Crystal record: SrCa3TeS3 (Amm2)

SrCa3TeS3 was modelled from SrCa3S4 (Cmmm) by replacing 25% of the S by Te in an ordered pattern.

Method
We optimised the atoms and lattice with plane-wave r2SCAN in our DFT code, keeping the symmetry. We then ran the hybrid HSE06 (our DFT code) on the result. For comparison we relaxed it with PBEsol (our DFT code) and the machine-learned potential PET-MAD-S 1.6.

Computing times, on virtual CPUs of a shared AMD EPYC server
Method | k-points | One run
r2SCAN (our DFT code) | 4×4×6 | 57 s on 1 CPU
PBEsol (our DFT code) | 4×4×6 | 41 s on 1 CPU
r2SCAN+D3(BJ)-ATM (our DFT code) | 4×4×6 | 33 s on 1 CPU
HSE06 (our DFT code) | 2×2×4 | 43 s on 1 CPU
DD-RSH-CAM (VASP) | 2×2×4 | not given
PET-MAD-S 1.6 | n/a | under 1 s on 1 CPU
One run is the wall time to compute the 8-atom cell from scratch, at fixed geometry with those k-points, plus any analysis of its bands, orbitals and charges, which differs between methods. One run of DD-RSH-CAM (VASP) leaves out the run for its permittivity.

Spin-orbit coupling is left out of the properties listed below, though the crystal holds Te. The formation energy's elemental references include the S8 molecule.

Properties
Property | r2SCAN | HSE06 | PBEsol | PET-MAD-S 1.6
Band gap (eV) | 2.14 | 2.61 | 1.54 | n/a
Formation energy (eV/atom) | −2.272 | n/a | −2.015 | −2.295
Volume per atom (Å³) | 26.60 | n/a | 25.64 | 26.56
Mean static permittivity | 13.1 | n/a | 14.0 | n/a
Bulk modulus (GPa) | n/a | n/a | 52 | 51
Harmonic-mean hole mass (m_e) | 0.47 | n/a | 0.40 | n/a

In r2SCAN the gap is direct; the valence edge is mainly Te p and S p; the conduction edge is mainly Ca d and Sr d.

Stability
At 0 K, r2SCAN finds no imaginary vibration at the zone centre. Its r2SCAN energy of mixing from SrCa3S4 and SrCa3Te4 in the Cmmm structure is +65 meV/atom.

Structure
The crystal is orthorhombic (Amm2). Its primitive cell in POSCAR format:
SrCa3TeS3
1.0
4.2396 -5.9384 0
4.2396 5.9384 0
0 0 4.2256
Te S Ca Sr
1 3 3 1
Direct
0.2601 0.2601 0.5
0.7414 0.7414 0.5
0.7472 0.2552 0
0.2552 0.7472 0
0.5172 0.5172 0
0.9899 0.5049 0.5
0.5049 0.9899 0.5
0.9839 0.9839 0

Sr has 4 S at 2.95 to 3.02 and 2 Te at 3.15 Å.